Relaxed structures: Li2Zn

One point defect at a time was put into Li2Zn: Li vacancy (site 1 of 2); Li vacancy (site 2 of 2). The perfect cell has 27 atoms. Its lattice was held, and the atoms relaxed.

Li2Zn (Cm), relaxed in PBE (GPAW):
{"group": "Cm", "cell": {"a": 4.898, "b": 2.828, "c": 7.328, "beta": 102.87}, "sites": [["Li", "2a", 0.0043, 0, 0.0132], ["Li", "2a", 0.2181, 0, 0.6535], ["Zn", "2a", 0.2776, 0.5, 0.3333]]}

A neutral Li vacancy (site 1 of 2) in Li2Zn (Cm), 27-atom cell, relaxed in PBE (GPAW):
26
Lattice="4.242 -0.8164 -7.1443 4.242 0.8164 7.1443 4.242 -7.3474 0" pbc="T T T"
Li 7.058 -5.696 -7.082
Li 4.242 -0.823 -7.122
Li 5.648 -3.28 -7.002
Zn 7.097 -7.341 -4.824
Zn 4.242 -2.395 -4.778
Zn 5.66 -4.896 -4.729
Li 7.115 -5.772 -2.476
Li 9.853 -5.772 -2.476
Li 5.623 -3.207 -2.473
Li 6.978 -0.827 -2.496
Li 8.484 -3.266 -2.44
Li 5.669 -4.88 0.062
Li 7.078 -2.464 0.143
Li 4.242 -2.447 0.089
Li 2.835 -0.008 0.099
Li 5.649 -0.008 0.099
Li 8.484 -4.895 0.16
Zn 5.629 -6.524 2.32
Zn 8.484 -6.549 2.397
Zn 4.242 -4.07 2.377
Zn 7.066 -4.08 2.416
Zn 2.848 -1.65 2.384
Zn 5.636 -1.65 2.384
Li 5.748 -0.011 4.648
Li 8.484 -4.9 4.683
Li 7.103 -2.391 4.671

A neutral Li vacancy (site 2 of 2) in Li2Zn (Cm), 27-atom cell, relaxed in PBE (GPAW):
26
Lattice="4.242 -0.8164 -7.1443 4.242 0.8164 7.1443 4.242 -7.3474 0" pbc="T T T"
Li 7.11 -5.783 -7.055
Li 5.618 -3.193 -7.042
Zn 5.667 -4.893 -4.792
Zn 7.105 -7.375 -4.727
Zn 4.242 -2.443 -4.689
Li 7.081 -5.699 -2.523
Li 9.888 -5.699 -2.523
Li 8.484 -3.279 -2.514
Li 7.081 -0.811 -2.481
Li 5.676 -3.272 -2.437
Li 4.242 -0.811 -2.405
Li 8.484 -4.89 0.05
Li 5.616 -4.967 0.089
Li 4.242 -2.461 0.093
Li 7.108 -2.377 0.103
Li 2.758 -0.001 0.108
Li 5.726 -0.001 0.108
Zn 5.621 -6.559 2.417
Zn 8.484 -6.519 2.371
Zn 4.242 -4.072 2.355
Zn 7.059 -4.076 2.352
Zn 2.838 -1.645 2.38
Zn 5.647 -1.645 2.38
Li 8.484 -4.88 4.636
Li 7.05 -2.456 4.707
Li 5.645 0.005 4.663
